Relaxed structures: YFeSi

In YFeSi, every Fe atom was replaced by Ti, Co, Ni or Ru. Each began in the structure of YFeSi, and the atoms and the lattice relaxed within its symmetry.

YFeSi (P4/nmm), relaxed in vdW-DF-cx (VASP):
{"group": "P4/nmm", "origin": 2, "cell": {"a": 4.012, "c": 6.415}, "sites": [["Fe", "2a", 0.25, 0.75, 0], ["Si", "2c", 0.25, 0.25, 0.1805], ["Y", "2c", 0.25, 0.25, 0.6834]]}

YFeSi (P4/nmm), relaxed in OFR2 (VASP):
{"group": "P4/nmm", "origin": 2, "cell": {"a": 4.015, "c": 6.419}, "sites": [["Fe", "2a", 0.25, 0.75, 0], ["Si", "2c", 0.25, 0.25, 0.1781], ["Y", "2c", 0.25, 0.25, 0.6869]]}

YFeSi (P4/nmm), relaxed in HSE06 (our DFT code):
{"group": "P4/nmm", "origin": 2, "cell": {"a": 4.048, "c": 6.386}, "sites": [["Fe", "2a", 0.25, 0.75, 0], ["Si", "2c", 0.25, 0.25, 0.1722], ["Y", "2c", 0.25, 0.25, 0.6914]]}

YFeSi (P4/nmm), relaxed in LDA (SIESTA):
{"group": "P4/nmm", "origin": 2, "cell": {"a": 3.954, "c": 6.4}, "sites": [["Fe", "2a", 0.25, 0.75, 0], ["Si", "2c", 0.25, 0.25, 0.1814], ["Y", "2c", 0.25, 0.25, 0.6827]]}

YTiSi (P4/nmm), relaxed in vdW-DF-cx (VASP):
{"group": "P4/nmm", "origin": 2, "cell": {"a": 4.002, "c": 7.517}, "sites": [["Si", "2c", 0.25, 0.25, 0.2385], ["Ti", "2a", 0.25, 0.75, 0], ["Y", "2c", 0.25, 0.25, 0.6549]]}

YTiSi (P4/nmm), relaxed in OFR2 (VASP):
{"group": "P4/nmm", "origin": 2, "cell": {"a": 4.016, "c": 7.51}, "sites": [["Si", "2c", 0.25, 0.25, 0.2378], ["Ti", "2a", 0.25, 0.75, 0], ["Y", "2c", 0.25, 0.25, 0.656]]}

YCoSi (P4/nmm), spin-polarized, relaxed in vdW-DF-cx (VASP):
{"group": "P4/nmm", "origin": 2, "cell": {"a": 3.923, "c": 6.592}, "sites": [["Co", "2a", 0.25, 0.75, 0], ["Si", "2c", 0.25, 0.25, 0.1897], ["Y", "2c", 0.25, 0.25, 0.679]]}

YCoSi (P4/nmm), spin-polarized, relaxed in OFR2 (VASP):
{"group": "P4/nmm", "origin": 2, "cell": {"a": 3.889, "c": 6.764}, "sites": [["Co", "2a", 0.25, 0.75, 0], ["Si", "2c", 0.25, 0.25, 0.1845], ["Y", "2c", 0.25, 0.25, 0.6809]]}

YNiSi (P4/nmm), relaxed in vdW-DF-cx (VASP):
{"group": "P4/nmm", "origin": 2, "cell": {"a": 4.042, "c": 6.373}, "sites": [["Ni", "2a", 0.25, 0.75, 0], ["Si", "2c", 0.25, 0.25, 0.1934], ["Y", "2c", 0.25, 0.25, 0.6808]]}

YNiSi (P4/nmm), relaxed in OFR2 (VASP):
{"group": "P4/nmm", "origin": 2, "cell": {"a": 4.042, "c": 6.379}, "sites": [["Ni", "2a", 0.25, 0.75, 0], ["Si", "2c", 0.25, 0.25, 0.1917], ["Y", "2c", 0.25, 0.25, 0.6839]]}

YRuSi (P4/nmm), relaxed in vdW-DF-cx (VASP):
{"group": "P4/nmm", "origin": 2, "cell": {"a": 4.177, "c": 6.465}, "sites": [["Ru", "2a", 0.25, 0.75, 0], ["Si", "2c", 0.25, 0.25, 0.1911], ["Y", "2c", 0.25, 0.25, 0.6782]]}

YRuSi (P4/nmm), relaxed in OFR2 (VASP):
{"group": "P4/nmm", "origin": 2, "cell": {"a": 4.185, "c": 6.465}, "sites": [["Ru", "2a", 0.25, 0.75, 0], ["Si", "2c", 0.25, 0.25, 0.1895], ["Y", "2c", 0.25, 0.25, 0.6808]]}

YRuSi (P4/nmm), relaxed in LDA (SIESTA):
{"group": "P4/nmm", "origin": 2, "cell": {"a": 4.144, "c": 6.414}, "sites": [["Ru", "2a", 0.25, 0.75, 0], ["Si", "2c", 0.25, 0.25, 0.1933], ["Y", "2c", 0.25, 0.25, 0.6783]]}

YRuSi (P4/nmm), held on the lattice of YFeSi, relaxed in r2SCAN (our DFT code):
{"group": "P4/nmm", "origin": 2, "cell": {"a": 4.039, "c": 6.462}, "sites": [["Ru", "2a", 0.25, 0.75, 0], ["Si", "2c", 0.25, 0.25, 0.1949], ["Y", "2c", 0.25, 0.25, 0.6707]]}

YRuSi (P4/nmm), held on the lattice of YFeSi, relaxed in PBEsol (our DFT code):
{"group": "P4/nmm", "origin": 2, "cell": {"a": 3.99, "c": 6.456}, "sites": [["Ru", "2a", 0.25, 0.75, 0], ["Si", "2c", 0.25, 0.25, 0.2003], ["Y", "2c", 0.25, 0.25, 0.6675]]}

YRuSi (P4/nmm), held on the lattice of YFeSi, relaxed in vdW-DF-cx (VASP):
{"group": "P4/nmm", "origin": 2, "cell": {"a": 4.012, "c": 6.415}, "sites": [["Ru", "2a", 0.25, 0.75, 0], ["Si", "2c", 0.25, 0.25, 0.2016], ["Y", "2c", 0.25, 0.25, 0.6679]]}

YRuSi (P4/nmm), held on the lattice of YFeSi, relaxed in OFR2 (VASP):
{"group": "P4/nmm", "origin": 2, "cell": {"a": 4.015, "c": 6.421}, "sites": [["Ru", "2a", 0.25, 0.75, 0], ["Si", "2c", 0.25, 0.25, 0.1993], ["Y", "2c", 0.25, 0.25, 0.6696]]}

YRuSi (P4/nmm), held on the lattice of YFeSi, relaxed in HSE06 (our DFT code):
{"group": "P4/nmm", "origin": 2, "cell": {"a": 4.048, "c": 6.388}, "sites": [["Ru", "2a", 0.25, 0.75, 0], ["Si", "2c", 0.25, 0.25, 0.1904], ["Y", "2c", 0.25, 0.25, 0.6731]]}
